Relaxed structures: Hf4InGeN2

One point defect at a time was put into Hf4InGeN2: N vacancy; In vacancy. The perfect cell has 32 atoms. Its lattice was held, and the atoms relaxed.

Hf4InGeN2 (P-6m2), relaxed in r2SCAN (VASP):
{"group": "P-6m2", "cell": {"a": 3.229, "c": 14.057}, "sites": [["Ge", "1d", "1/3", "2/3", 0.5], ["Hf", "2g", 0, 0, 0.3521], ["Hf", "2h", "1/3", "2/3", 0.1745], ["In", "1a", 0, 0, 0], ["N", "2i", "2/3", "1/3", 0.2627]]}

Hf4InGeN2 (P-6m2), relaxed in PBEsol (VASP):
{"group": "P-6m2", "cell": {"a": 3.204, "c": 14.033}, "sites": [["Ge", "1d", "1/3", "2/3", 0.5], ["Hf", "2g", 0, 0, 0.35], ["Hf", "2h", "1/3", "2/3", 0.1735], ["In", "1a", 0, 0, 0], ["N", "2i", "2/3", "1/3", 0.261]]}

A neutral N vacancy in Hf4InGeN2 (P-6m2), 32-atom cell, relaxed in r2SCAN (VASP):
{"group": "P3m1", "cell": {"a": 6.458, "c": 14.057}, "sites": [["Ge", "1c", "2/3", "1/3", 0.4967], ["Ge", "3d", 0.1656, 0.3312, 0.5004], ["Hf", "1a", 0, 0, 0.3491], ["Hf", "1a", 0, 0, 0.6509], ["Hf", "1c", "2/3", "1/3", 0.1759], ["Hf", "1c", "2/3", "1/3", 0.8246], ["Hf", "3d", 0.1637, 0.3274, 0.1747], ["Hf", "3d", 0.167, 0.334, 0.8261], ["Hf", "3d", 0.5003, 0.0005, 0.6486], ["Hf", "3d", 0.5016, 0.0033, 0.3508], ["In", "1a", 0, 0, 0.0002], ["In", "3d", 0.5008, 0.0015, 0], ["N", "1b", "1/3", "2/3", 0.7381], ["N", "3d", 0.3332, 0.1666, 0.7387], ["N", "3d", 0.3347, 0.1673, 0.262]]}

A neutral N vacancy in Hf4InGeN2 (P-6m2), 32-atom cell, relaxed in PBEsol (VASP):
{"group": "P3m1", "cell": {"a": 6.409, "c": 14.033}, "sites": [["Ge", "1b", "1/3", "2/3", 0.4973], ["Ge", "3d", 0.335, 0.1675, 0.5002], ["Hf", "1b", "1/3", "2/3", 0.1755], ["Hf", "1b", "1/3", "2/3", 0.825], ["Hf", "1c", "2/3", "1/3", 0.3483], ["Hf", "1c", "2/3", "1/3", 0.6515], ["Hf", "3d", 0.1669, 0.3337, 0.6496], ["Hf", "3d", 0.1686, 0.3371, 0.3503], ["Hf", "3d", 0.3327, 0.1663, 0.8263], ["Hf", "3d", 0.3394, 0.1697, 0.174], ["In", "1c", "2/3", "1/3", 0], ["In", "3d", 0.1674, 0.3348, 0], ["N", "1a", 0, 0, 0.7388], ["N", "3d", 0.001, 0.5005, 0.2613], ["N", "3d", 0.5, 0.0001, 0.7393]]}

A neutral In vacancy in Hf4InGeN2 (P-6m2), 32-atom cell, relaxed in r2SCAN (VASP):
{"group": "P-6m2", "cell": {"a": 6.458, "c": 14.057}, "sites": [["Ge", "1d", "1/3", "2/3", 0.5], ["Ge", "3k", 0.335, 0.1675, 0.5], ["Hf", "2h", "1/3", "2/3", 0.1731], ["Hf", "2i", "2/3", "1/3", 0.3492], ["Hf", "6n", 0.1661, 0.3322, 0.3499], ["Hf", "6n", 0.3397, 0.1699, 0.1736], ["In", "3j", 0.1678, 0.3356, 0], ["N", "2g", 0, 0, 0.2565], ["N", "6n", 0.0031, 0.5016, 0.2616]]}

A neutral In vacancy in Hf4InGeN2 (P-6m2), 32-atom cell, relaxed in PBEsol (VASP):
{"group": "P-6m2", "cell": {"a": 6.409, "c": 14.033}, "sites": [["Ge", "1f", "2/3", "1/3", 0.5], ["Ge", "3k", 0.1657, 0.3313, 0.5], ["Hf", "2g", 0, 0, 0.3478], ["Hf", "2i", "2/3", "1/3", 0.1725], ["Hf", "6n", 0.0007, 0.5004, 0.3485], ["Hf", "6n", 0.1643, 0.3287, 0.1728], ["In", "3j", 0.5014, 0.0028, 0], ["N", "2h", "1/3", "2/3", 0.2561], ["N", "6n", 0.3359, 0.1679, 0.2602]]}
